Relaxed structures: AuCu2Sn

Films of AuCu2Sn were cut with (001), (010) or (110) faces. Each has the bulk's composition, and bare surfaces. Indices refer to the conventional cell of the ordered crystal (Cmcm). On the hexagonal axes of the simpler crystal in which Cu and Sn aren't told apart, (001) is of the type {0001}, (010) is of the type {10-10} and (110) is of the type {10-10}. The in-plane lattice was held at the bulk's, and all atoms relaxed.

AuCu2Sn (Cmcm), relaxed in PBEsol (Quantum ESPRESSO):
{"group": "Cmcm", "cell": {"a": 5.852, "b": 9.571, "c": 4.409}, "sites": [["Au", "4c", 0, 0.1684, 0.25], ["Cu", "8g", 0.2263, 0.0785, 0.75], ["Sn", "4c", 0, 0.3483, 0.75]]}

The (001) surface of AuCu2Sn (Cmcm), 8.8 Å film, relaxed in PBEsol (Quantum ESPRESSO):
16
Lattice="5.616 0.0187 0 -2.5808 4.9879 0 0 0 19.6133" pbc="T T F"
Sn 2.817 1.716 6.34
Au -1.257 4.185 6.528
Cu 0.024 1.539 6.586
Cu 1.682 4.274 6.586
Sn 0.282 3.252 8.631
Cu 1.363 0.785 8.73
Cu 2.969 3.435 8.73
Au 4.188 0.885 8.753
Cu 0.066 1.571 10.883
Au -1.152 4.122 10.86
Cu 1.673 4.222 10.883
Sn 2.753 1.754 10.982
Cu 1.353 0.733 13.027
Cu 3.011 3.468 13.027
Au 4.292 0.821 13.085
Sn 0.218 3.291 13.274

The (010) surface of AuCu2Sn (Cmcm), 9.6 Å film, relaxed in PBEsol (Quantum ESPRESSO):
16
Lattice="4.4027 0 0 0 5.8547 0 0 0 21.0426" pbc="T T F"
Sn 1.101 0 6.514
Au 1.101 2.927 6.932
Cu 3.302 1.396 7.239
Cu 3.302 4.458 7.239
Cu 1.101 1.347 9.001
Cu 1.101 4.508 9.001
Au 3.302 2.927 9.413
Sn 3.302 0 9.666
Sn 1.101 2.927 11.376
Au 1.101 0 11.63
Cu 3.302 1.58 12.041
Cu 3.302 4.275 12.041
Cu 1.101 1.531 13.804
Cu 1.101 4.324 13.804
Au 3.302 0 14.111
Sn 3.302 2.927 14.529

The (110) surface of AuCu2Sn (Cmcm), 10.0 Å film, relaxed in PBEsol (Quantum ESPRESSO):
16
Lattice="4.4027 0 0 0 5.616 0 0 0 21.4581" pbc="T T F"
Sn 3.302 5.4 6.431
Cu 3.302 2.761 6.896
Au 1.101 1.332 7.231
Cu 1.101 4.023 7.434
Cu 3.302 1.31 8.894
Au 3.302 4.112 9.159
Cu 1.101 2.631 9.597
Sn 1.101 5.574 9.98
Sn 3.302 2.219 11.478
Cu 3.302 5.161 11.861
Au 1.101 3.681 12.299
Cu 1.101 0.866 12.564
Cu 3.302 3.77 14.024
Au 3.302 0.844 14.227
Cu 1.101 5.031 14.562
Sn 1.101 2.393 15.027
